Crystal record: Sc6Ni3PtCu6 (P-6)

Sc6Ni3PtCu6 was built from Sc3Ni2Cu3 (P-62m) by replacing 25% of the Ni by Pt in an ordered pattern.

We optimised the atoms and lattice with plane-wave r2SCAN in VASP, keeping the symmetry. For comparison we relaxed it with PBEsol (VASP) and the machine-learned potential PET-OMat-S.

Computing times, on virtual CPUs of a shared AMD EPYC server
Method | k-points | One run
r2SCAN (VASP) | 6×6×5 | not given
r2SCAN (GPAW) | 6×6×5 | 16 min on 8 CPUs
PBEsol (VASP) | 6×6×5 | not given
PET-OMat-S | n/a | under 1 s on 1 CPU
One run is the wall time to compute the 16-atom cell from scratch, at fixed geometry with those k-points, plus any analysis of its bands, orbitals and charges, which differs between methods.

The properties listed below are for a state with no moment on Ni. The density of states is a broadened average over interpolated bands, and can be 20% or more from the value at the Fermi level itself. The k-mesh alone can make changes of about 3% in the density of states, so its trend here is hardly resolved.

data_Sc6Ni3PtCu6
_symmetry_space_group_name_H-M 'P-6'
_symmetry_Int_Tables_number 174
_cell_length_a 6.524
_cell_length_b 6.524
_cell_length_c 6.937
_cell_angle_alpha 90
_cell_angle_beta 90
_cell_angle_gamma 120
loop_
_atom_site_label
_atom_site_fract_x
_atom_site_fract_y
_atom_site_fract_z
Sc1 0.0058 0.6068 0.2558
Pt1 0.6667 0.3333 0
Ni1 0.6667 0.3333 0.5
Ni2 0.3333 0.6667 0
Ni3 0.3333 0.6667 0.5
Cu1 0.0085 0.2276 0
Cu2 0.2313 0.0022 0.5

At 0 K, PET-OMat-S finds no imaginary vibration at the zone centre. Its r2SCAN energy of mixing from Sc3Ni2Cu3 and Sc3Pt2Cu3 in the P-62m structure is +4 meV/atom.

Formation energy (eV/atom): r2SCAN gives −0.393, PBEsol gives −0.383, PET-OMat-S gives −0.402
Volume per atom (Å³): r2SCAN gives 15.98, PBEsol gives 15.60, PET-OMat-S gives 16.17
Bulk modulus (GPa): PET-OMat-S gives 98
Density of states within 0.4 eV of E_F (states/eV per atom): r2SCAN gives 0.67, PBEsol gives 0.71

It has no band gap in r2SCAN.